Crystal record: TiPtCuAl3 (Amm2)

The starting structure is that of TiAl2 (Cmmm), with 1/4 of the Al replaced by Pt and 1/2 of the Ti replaced by Cu in one ordered arrangement.

Structure relaxed by PBEsol in the program VASP. Relaxed separately: the machine-learned potential MACE-MPA-0.

Computing times, on virtual CPUs of a shared server
Method | k-points | One run
PBEsol (VASP) | 10×11×11 | not given
MS2 (GPAW) | 10×11×11 | 7.2 min on 8 CPUs
MACE-MPA-0 | n/a | under 1 s on 1 CPU
One run is the wall time to compute the 6-atom cell from scratch, at fixed geometry with those k-points, plus any analysis of its bands, orbitals and charges, which differs between methods.

The density of states is a broadened average over interpolated bands, and can be 20% or more from the value at the Fermi level itself. The k-mesh alone can make changes of about 3% in the density of states, so its trend here is hardly resolved.

The crystal is orthorhombic, Amm2 (No. 38), with a = 3.896 Å, b = 3.687 Å, c = 11.993 Å. Its sites are Al 2a (0, 0, 0.4942), 2b (1/2, 0, 0.6654), 2b (1/2, 0, 0.3366); Ti 2a (0, 0, 0.1681); Cu 2a (0, 0, 0.8353); Pt 2b (1/2, 0, 0.0003).

At 0 K, MACE-MPA-0 finds no imaginary vibration in a supercell of 48 atoms.

Formation energy (eV/atom): PBEsol gives −0.558, MACE-MPA-0 gives −0.558
Bulk modulus (GPa): MACE-MPA-0 gives 135
Density of states within 0.4 eV of E_F (states/eV per atom): PBEsol gives 0.49